Relaxed structures: KNbO3

In KNbO3, one Nb atom in 6 was replaced by Ga or Se. All runs used one cell of 30 atoms, in which the atoms and the lattice relaxed.

Ga substituting for Nb in KNbO3 (Amm2), 1 in 6, spin-polarized, relaxed in r2SCAN (VASP):
30
Lattice="-3.9895 -0.0068 5.6599 -3.9895 0.0068 -5.6599 0 -8.4852 2.8402" pbc="T T T"
K -3.999 -2.806 -2.853
O -4.012 0.002 -2.857
O -3.983 -5.653 -2.84
O -5.984 -1.416 -1.456
O -1.995 -1.418 -1.438
Nb -1.995 -2.735 -0.101
K -4 -5.669 -0.015
O -3.983 -2.831 -0.038
Nb -5.984 -2.829 0.074
O -5.984 -7.066 1.408
O -1.995 -7.054 1.413
O -5.984 -4.249 1.379
O -1.995 -4.241 1.405
O -5.984 -1.435 1.37
O -1.995 -1.425 1.375
Nb -1.995 -5.659 2.712
K -3.99 -8.483 2.817
O -3.996 -5.66 2.82
K -3.98 -2.813 2.807
Ga -5.984 -0.004 2.8
O -3.967 -0.005 2.802
Nb -5.984 -5.725 2.912
O -5.984 -7.069 4.223
O -1.995 -7.075 4.239
O -1.995 -4.25 4.222
O -5.984 -4.249 4.221
K -3.979 -5.675 5.644
O -3.996 -2.838 5.622
Nb -1.995 -8.477 5.657
K -3.989 -8.49 8.477

Ga substituting for Nb in KNbO3 (Amm2), 1 in 6, spin-polarized, relaxed in PBEsol (VASP):
30
Lattice="-3.9817 -0.0022 5.64 -3.9817 0.0022 -5.64 0 -8.4545 2.8233" pbc="T T T"
O -3.976 -5.625 -2.834
K -3.987 -2.797 -2.847
O -4.011 0.001 -2.846
O -5.973 -1.415 -1.442
O -1.991 -1.414 -1.428
Nb -1.991 -2.751 -0.098
K -3.987 -5.655 -0.022
O -3.976 -2.827 -0.034
K -3.982 0 -0.026
Nb -5.973 -2.817 0.052
O -5.973 -7.038 1.398
O -1.991 -7.022 1.407
O -5.973 -4.24 1.381
O -1.991 -4.215 1.39
O -5.973 -1.432 1.364
O -1.991 -1.416 1.374
Nb -1.991 -5.637 2.72
O -3.987 -5.627 2.806
K -3.976 -2.799 2.793
Ga -5.973 -0.001 2.794
O -3.953 -0.001 2.794
Nb -1.991 -0.001 2.794
Nb -5.973 -5.703 2.87
O -5.973 -7.04 4.2
O -1.991 -7.039 4.213
O -5.973 -4.228 4.206
O -1.991 -4.228 4.206
K -3.976 -5.657 5.618
O -3.987 -2.83 5.605
K -3.982 -0.002 5.614

Se substituting for Nb in KNbO3 (Amm2), 1 in 6, spin-polarized, relaxed in r2SCAN (VASP):
30
Lattice="-3.9973 -0.0084 5.7797 -3.9717 0.0098 -5.7623 -0.0049 -8.6017 2.8989" pbc="T T T"
O -4.002 -5.711 -3.009
K -3.966 -8.584 -2.79
K -3.984 -2.845 -2.846
O -5.937 -1.428 -1.511
O -2.027 -1.29 -1.519
O -3.958 -2.863 -0.071
O -3.877 -8.586 0.025
K -3.991 -5.733 0.045
Nb -6.03 -2.861 0.113
Nb -2.032 -2.902 0.152
Se -2.186 -8.585 0.305
O -5.983 -4.304 1.326
O -6.009 -1.521 1.344
O -2.037 -7.256 1.367
O -5.94 -7.184 1.387
O -1.997 -4.291 1.363
O -1.949 -1.461 1.378
O -3.961 -5.713 2.815
K -4.054 -2.823 2.919
O -3.908 -0.004 2.861
K -4.085 -8.595 3.038
Nb -6.022 -5.691 2.987
Nb -2.097 -0.009 3.023
Nb -2.025 -5.732 3.051
O -6.011 -7.036 4.22
O -6.002 -4.251 4.226
O -1.985 -4.336 4.241
O -1.962 -7.156 4.276
O -4.014 -2.885 5.647
K -4.055 -5.781 5.804
